Relaxed structures: Ga2AlAsSb2

Films of Ga2AlAsSb2 with (010) faces were cut to different thicknesses. Each has the bulk's composition, and bare surfaces. Indices refer to the conventional cell of the ordered crystal (Imm2). On the tetragonal axes of the simpler crystal in which Al and Ga aren't told apart, (010) is of the type {100}. The in-plane lattice was held at the bulk's, and all atoms relaxed.

The (010) surface of Ga2AlAsSb2 (Imm2), 4.2 Å film, relaxed in PBEsol (GPAW):
12
Lattice="4.2338 0 0 0 17.8517 0 0 0 15.1194" pbc="T T F"
Sb 0 4.313 6.126
Sb 0 10.128 6.269
As 0 16.074 6.285
Ga 2.117 3.232 7.219
Al 2.117 15.207 7.265
Ga 2.117 9.064 7.383
Ga 0 0.138 7.737
Al 0 6.281 7.854
Ga 0 12.158 7.901
As 2.117 7.148 8.835
Sb 2.117 1.203 8.851
Sb 2.117 13.239 8.993

The (010) surface of Ga2AlAsSb2 (Imm2), 6.4 Å film, relaxed in PBEsol (GPAW):
18
Lattice="4.2338 0 0 0 17.8517 0 0 0 17.2388" pbc="T T F"
Sb 0 4.609 6.193
Sb 0 10.349 6.199
As 0 16.386 6.354
Ga 2.117 3.268 6.928
Al 2.117 15.21 6.925
Ga 2.117 9.02 6.958
Sb 2.117 1.231 8.619
Al 0 5.806 8.619
As 2.117 7.198 8.619
Ga 0 11.523 8.619
Sb 2.117 13.153 8.619
Ga 0 17.458 8.619
Ga 2.117 3.268 10.311
Ga 2.117 9.02 10.281
Al 2.117 15.21 10.313
As 0 16.386 10.885
Sb 0 4.609 11.045
Sb 0 10.349 11.04

The (010) surface of Ga2AlAsSb2 (Imm2), 8.5 Å film, relaxed in PBEsol (GPAW):
24
Lattice="4.2338 0 0 0 17.8517 0 0 0 19.3582" pbc="T T F"
Sb 0 10.154 6.178
As 0 16.457 6.25
Sb 0 4.717 6.251
Al 2.117 15.329 6.909
Ga 2.117 3.416 7.063
Ga 2.117 8.975 7.17
Ga 0 11.649 8.38
Ga 0 17.635 8.43
Sb 2.117 13.232 8.511
Sb 2.117 1.35 8.673
Al 0 5.887 8.661
As 2.117 7.237 8.887
As 0 16.163 10.471
Sb 0 10.275 10.685
Al 2.117 14.813 10.698
Sb 0 4.306 10.848
Ga 2.117 8.709 10.928
Ga 2.117 2.723 10.978
Ga 0 0.049 12.188
Ga 0 12.342 12.295
Al 0 6.403 12.449
As 2.117 7.531 13.108
Sb 2.117 13.642 13.107
Sb 2.117 1.228 13.18
